Trigonal SrZrP2O8 from first principles

This crystal was derived from SrHfP2O8 (P-3) by replacing Hf by Zr.

How was it computed?
PBEsol: plane-wave DFT (our DFT code), gave the structure
HSE06: hybrid DFT (our DFT code), relaxed for itself
HISS+SOC: hybrid DFT (our DFT code), relaxed for itself

Computing times, on virtual CPUs of a shared AMD EPYC server
Method | k-points | One run
PBEsol (our DFT code) | 5×5×3 | 17 s on 1 CPU
r2SCAN (VASP) | 5×5×3 | not given
HSE06 (our DFT code) | 3×3×2 | 41 s on 1 CPU
HISS+SOC (our DFT code) | 3×3×2 | 2.6 min on 2 CPUs
One run is the wall time to compute the 12-atom cell from scratch, at fixed geometry with those k-points, plus any analysis of its bands, orbitals and charges, which differs between methods. Semilocal runs correct the energies, forces and stresses of HSE06 (our DFT code) and HISS+SOC (our DFT code) for a coarse k-mesh, and a single run's time leaves them out.

A machine-learned potential finds that this structure, once disturbed, distorts and gains at least 11 meV per atom. The relaxed crystal lies within 0.1 Å of the higher symmetry P-3m1. In a test of crystals so near a higher symmetry, about one in twenty had stopped over 1 meV per atom short of its minimum. The formation energy's elemental references include orthorhombic P. HISS is a doubly range-separated hybrid on PBE, with exact exchange only at middle range. The HSE06 k-mesh is coarse, which can put its gap about 0.05 eV off.

What does the calculation predict?
Method | Band gap (eV) | Formation energy (eV/atom) | Volume per atom (Å³) | Bulk modulus (GPa)
PBEsol | 3.73 | −2.871 | 13.96 | 70
HSE06 | 5.51 | −2.941 | 14.18 | 72
HISS+SOC | 6.46 | n/a | 13.99 | 76

In PBEsol the gap is indirect; the valence edge is mainly O p; the conduction edge is mainly Zr d.

What is known of its stability?
At 0 K, PBEsol finds it unstable, with imaginary vibration at the zone centre (down to 57i cm⁻¹).

Where are the atoms?
The crystal is trigonal (P-3). Its primitive cell in POSCAR format:
SrZrP2O8
1.0
5.2448 0 0
-2.6224 4.5422 0
0 0 7.0337
O P Sr Zr
8 2 1 1
Direct
0.3333 0.6667 0.0178
0.6667 0.3333 0.9822
0.1678 0.3482 0.3128
0.8322 0.6518 0.6872
0.6518 0.8197 0.3128
0.3482 0.1803 0.6872
0.1803 0.8322 0.3128
0.8197 0.1678 0.6872
0.3333 0.6667 0.232
0.6667 0.3333 0.768
0 0 0
0 0 0.5